Computed properties of Ta2Nb2TiC5 (Cm)

The starting structure is that of TaC (Fm-3m), with 1/5 of the Ta replaced by Ti and 2/5 of the Ta replaced by Nb in one ordered arrangement.

VASP relaxed the cell in PBE, with PBE PAW potentials (C, Ti_sv, Nb_sv, Ta_pv), a 520 eV cutoff, Gaussian smearing of 0.1 eV. A copy was also relaxed with the machine-learned potential PET-OMAD-S.

Computing times, on virtual CPUs of a shared server
Method | k-points | One run
PBE (VASP) | 11×11×11 | 3.9 min on 6 CPUs
r2SCAN (VASP) | 11×11×11 | 3.8 min on 16 CPUs
PET-OMAD-S | n/a | under 1 s on 1 CPU
One run is the wall time to compute the 10-atom cell from scratch, at fixed geometry with those k-points, plus any analysis of its bands, orbitals and charges, which differs between methods.

The density of states is a broadened average over interpolated bands, and can be 20% or more from the value at the Fermi level itself. The formation energy's elemental references include diamond-cubic C. The k-mesh alone can make changes of about 3% in the density of states, so its trend here is hardly resolved.

Property | PBE | PET-OMAD-S
Formation energy (eV/atom) | −0.716 | −0.750
Volume per atom (Å³) | 11.06 | 10.78
Bulk modulus (GPa) | n/a | 279
Density of states at E_F (states/eV per atom) | 0.31 | n/a

It has no band gap in PBE.

At 0 K, PET-OMAD-S finds no imaginary vibration in a supercell of 40 atoms.

data_Ta2Nb2TiC5
_symmetry_space_group_name_H-M 'Cm'
_symmetry_Int_Tables_number 8
_cell_length_a 10.453
_cell_length_b 3.149
_cell_length_c 7.719
_cell_angle_alpha 90
_cell_angle_beta 119.53
_cell_angle_gamma 90
loop_
_atom_site_label
_atom_site_fract_x
_atom_site_fract_y
_atom_site_fract_z
C1 0.8021 0 0.6975
C2 0.9989 0 0.5011
C3 0.2001 0 0.3024
C4 0.4017 0 0.1003
C5 0.5972 0 0.8984
Ti1 0.4008 0 0.5999
Nb1 0.1966 0 0.7981
Nb2 0.8019 0 0.205
Ta1 0.9973 0 0.9933
Ta2 0.6035 0 0.4039